Relaxed structures: PtCu

In PtCu, one Cu atom in 16 was replaced by Mg or Ti. All runs used one cell of 32 atoms, in which the atoms and the lattice relaxed.

PtCu (R-3m), relaxed in SOGGA (VASP):
{"group": "R-3m", "cell": {"a": 2.693, "c": 12.655}, "sites": [["Cu", "3b", 0, 0, 0.5], ["Pt", "3a", 0, 0, 0]]}

Mg substituting for Cu in PtCu (R-3m), 1 in 16, relaxed in r2SCAN (our DFT code):
{"group": "R-3m", "cell": {"a": 10.938, "c": 12.715}, "sites": [["Cu", "9e", 0, 0.5, 0], ["Cu", "18f", 0, 0.2557, 0], ["Cu", "18h", 0.0828, 0.1656, 0.667], ["Mg", "3a", 0, 0, 0], ["Pt", "3b", 0, 0, 0.5], ["Pt", "9d", 0, 0.5, 0.5], ["Pt", "18g", 0, 0.2492, 0.5], ["Pt", "18h", 0.0841, 0.1683, 0.1666]]}

Mg substituting for Cu in PtCu (R-3m), 1 in 16, relaxed in PBEsol (our DFT code):
{"group": "R-3m", "cell": {"a": 10.861, "c": 12.698}, "sites": [["Cu", "9e", 0, 0.5, 0], ["Cu", "18f", 0, 0.2554, 0], ["Cu", "18h", 0.0829, 0.1659, 0.6668], ["Mg", "3a", 0, 0, 0], ["Pt", "3b", 0, 0, 0.5], ["Pt", "9d", 0, 0.5, 0.5], ["Pt", "18g", 0, 0.2493, 0.5], ["Pt", "18h", 0.0841, 0.1682, 0.1672]]}

Mg substituting for Cu in PtCu (R-3m), 1 in 16, relaxed in SOGGA (VASP):
{"group": "R-3m", "cell": {"a": 10.808, "c": 12.679}, "sites": [["Cu", "9e", 0, 0.5, 0], ["Cu", "18f", 0, 0.2552, 0], ["Cu", "18h", 0.083, 0.1659, 0.6667], ["Mg", "3a", 0, 0, 0], ["Pt", "3b", 0, 0, 0.5], ["Pt", "9d", 0, 0.5, 0.5], ["Pt", "18g", 0, 0.2493, 0.5], ["Pt", "18h", 0.0841, 0.1682, 0.1673]]}

Mg substituting for Cu in PtCu (R-3m), 1 in 16, relaxed in r2SCAN+SOC (our DFT code):
{"group": "R-3m", "cell": {"a": 10.911, "c": 12.754}, "sites": [["Cu", "9e", 0, 0.5, 0], ["Cu", "18f", 0, 0.2556, 0], ["Cu", "18h", 0.0828, 0.1657, 0.667], ["Mg", "3a", 0, 0, 0], ["Pt", "3b", 0, 0, 0.5], ["Pt", "9d", 0, 0.5, 0.5], ["Pt", "18g", 0, 0.2492, 0.5], ["Pt", "18h", 0.0841, 0.1682, 0.1668]]}

Mg substituting for Cu in PtCu (R-3m), 1 in 16, relaxed in HSE06 (our DFT code):
{"group": "R-3m", "cell": {"a": 10.925, "c": 12.841}, "sites": [["Cu", "9e", 0, 0.5, 0], ["Cu", "18f", 0, 0.2553, 0], ["Cu", "18h", 0.0828, 0.1657, 0.667], ["Mg", "3a", 0, 0, 0], ["Pt", "3b", 0, 0, 0.5], ["Pt", "9d", 0, 0.5, 0.5], ["Pt", "18g", 0, 0.2493, 0.5], ["Pt", "18h", 0.084, 0.1681, 0.1663]]}

Ti substituting for Cu in PtCu (R-3m), 1 in 16, relaxed in r2SCAN (our DFT code):
{"group": "R-3m", "cell": {"a": 10.921, "c": 12.748}, "sites": [["Cu", "9e", 0, 0.5, 0], ["Cu", "18f", 0, 0.2569, 0], ["Cu", "18h", 0.0818, 0.1635, 0.6683], ["Pt", "3b", 0, 0, 0.5], ["Pt", "9d", 0, 0.5, 0.5], ["Pt", "18g", 0, 0.2487, 0.5], ["Pt", "18h", 0.0841, 0.1682, 0.1619], ["Ti", "3a", 0, 0, 0]]}

Ti substituting for Cu in PtCu (R-3m), 1 in 16, relaxed in PBEsol (our DFT code):
{"group": "R-3m", "cell": {"a": 10.847, "c": 12.72}, "sites": [["Cu", "9e", 0, 0.5, 0], ["Cu", "18f", 0, 0.2559, 0], ["Cu", "18h", 0.082, 0.1639, 0.6681], ["Pt", "3b", 0, 0, 0.5], ["Pt", "9d", 0, 0.5, 0.5], ["Pt", "18g", 0, 0.2489, 0.5], ["Pt", "18h", 0.084, 0.168, 0.1626], ["Ti", "3a", 0, 0, 0]]}

Ti substituting for Cu in PtCu (R-3m), 1 in 16, relaxed in SOGGA (VASP):
{"group": "R-3m", "cell": {"a": 10.798, "c": 12.692}, "sites": [["Cu", "9e", 0, 0.5, 0], ["Cu", "18f", 0, 0.2557, 0], ["Cu", "18h", 0.082, 0.1641, 0.668], ["Pt", "3b", 0, 0, 0.5], ["Pt", "9d", 0, 0.5, 0.5], ["Pt", "18g", 0, 0.2489, 0.5], ["Pt", "18h", 0.084, 0.168, 0.1629], ["Ti", "3a", 0, 0, 0]]}

Ti substituting for Cu in PtCu (R-3m), 1 in 16, relaxed in r2SCAN+SOC (our DFT code):
{"group": "R-3m", "cell": {"a": 10.917, "c": 12.736}, "sites": [["Cu", "9e", 0, 0.5, 0], ["Cu", "18f", 0, 0.2567, 0], ["Cu", "18h", 0.0818, 0.1637, 0.6683], ["Pt", "3b", 0, 0, 0.5], ["Pt", "9d", 0, 0.5, 0.5], ["Pt", "18g", 0, 0.2487, 0.5], ["Pt", "18h", 0.0841, 0.1683, 0.1622], ["Ti", "3a", 0, 0, 0]]}

Ti substituting for Cu in PtCu (R-3m), 1 in 16, relaxed in HSE06 (our DFT code):
{"group": "R-3m", "cell": {"a": 10.908, "c": 12.871}, "sites": [["Cu", "9e", 0, 0.5, 0], ["Cu", "18f", 0, 0.2578, 0], ["Cu", "18h", 0.0817, 0.1633, 0.6688], ["Pt", "3b", 0, 0, 0.5], ["Pt", "9d", 0, 0.5, 0.5], ["Pt", "18g", 0, 0.2486, 0.5], ["Pt", "18h", 0.084, 0.168, 0.16], ["Ti", "3a", 0, 0, 0]]}
